Relaxed structures: Sn3Si2CGe4

Films of Sn3Si2CGe4 with (100) faces were cut to different thicknesses. Each has the bulk's composition, and bare surfaces. Indices refer to the conventional cell of the ordered crystal (Imm2). The in-plane lattice was held at the bulk's, and all atoms relaxed.

The (100) surface of Sn3Si2CGe4 (Imm2), 4.0 Å film, relaxed in PBEsol:
20
Lattice="19.9152 0 0 0 5.6098 0 0 0 14.9959" pbc="T T F"
Ge 7.59 3.559 6.065
Ge 12.326 3.559 6.065
Sn 3.691 1.021 6.223
Sn 16.224 1.021 6.223
Sn 9.958 2.596 6.844
Ge 6.35 1.615 7.19
Ge 13.565 1.615 7.19
C 9.958 0.527 7.332
Si 8.204 5.567 7.283
Si 11.711 5.567 7.283
Si 1.753 2.762 7.713
Si 18.162 2.762 7.713
C 0 3.332 7.664
Ge 3.607 4.42 7.806
Ge 16.308 4.42 7.806
Sn 0 5.401 8.152
Sn 6.267 3.826 8.773
Sn 13.649 3.826 8.773
Ge 2.368 0.754 8.931
Ge 17.547 0.754 8.931

The (100) surface of Sn3Si2CGe4 (Imm2), 6.0 Å film, relaxed in PBEsol:
30
Lattice="19.9152 0 0 0 5.6098 0 0 0 16.9917" pbc="T T F"
Ge 3.442 4.435 5.974
Ge 16.473 4.435 5.974
Ge 8.12 4.385 6.398
Ge 11.796 4.385 6.398
Sn 5.722 3.192 6.696
Sn 14.193 3.192 6.696
Sn 9.958 2.448 6.783
C 0 3.574 6.817
Si 1.704 3.083 7.004
Si 18.212 3.083 7.004
C 9.958 1.011 8.496
Ge 2.041 1.183 8.496
Ge 17.874 1.183 8.496
Ge 6.319 1.319 8.496
Ge 13.596 1.319 8.496
Sn 0 5.073 8.496
Sn 4.238 5.25 8.496
Sn 15.677 5.25 8.496
Si 8.39 5.583 8.496
Si 11.526 5.583 8.496
Si 1.704 3.083 9.988
Si 18.212 3.083 9.988
Sn 9.958 2.448 10.208
C 0 3.574 10.175
Sn 5.722 3.192 10.296
Sn 14.193 3.192 10.296
Ge 8.12 4.385 10.594
Ge 11.796 4.385 10.594
Ge 3.442 4.435 11.018
Ge 16.473 4.435 11.018

The (100) surface of Sn3Si2CGe4 (Imm2), 8.0 Å film, relaxed in PBEsol:
40
Lattice="19.9152 0 0 0 5.6098 0 0 0 18.9876" pbc="T T F"
Ge 3.543 4.426 5.807
Ge 16.372 4.426 5.807
Sn 5.917 3.383 6.679
Sn 13.999 3.383 6.679
Ge 8.507 4.316 6.708
Ge 11.408 4.316 6.708
Sn 9.958 1.812 6.751
Si 1.679 3.158 6.763
Si 18.236 3.158 6.763
C 0 3.773 6.761
Ge 2.025 1.356 8.257
Ge 17.89 1.356 8.257
Sn 4.211 5.465 8.286
Sn 15.704 5.465 8.286
Ge 6.386 1.394 8.439
Ge 13.529 1.394 8.439
Sn 0 5.252 8.388
Si 8.382 0.02 8.788
Si 11.533 0.02 8.788
C 9.958 1.032 8.908
C 0 3.836 10.079
Si 1.575 2.825 10.199
Si 18.34 2.825 10.199
Ge 3.572 4.199 10.549
Ge 16.343 4.199 10.549
Sn 9.958 2.447 10.6
Sn 5.747 2.66 10.702
Sn 14.168 2.66 10.702
Ge 7.932 4.16 10.73
Ge 11.983 4.16 10.73
Si 8.279 0.353 12.224
Si 11.636 0.353 12.224
C 9.958 0.969 12.226
Sn 0 4.617 12.236
Sn 4.041 0.578 12.309
Sn 15.874 0.578 12.309
Ge 1.451 1.511 12.279
Ge 18.464 1.511 12.279
Ge 6.415 1.621 13.181
Ge 13.501 1.621 13.181
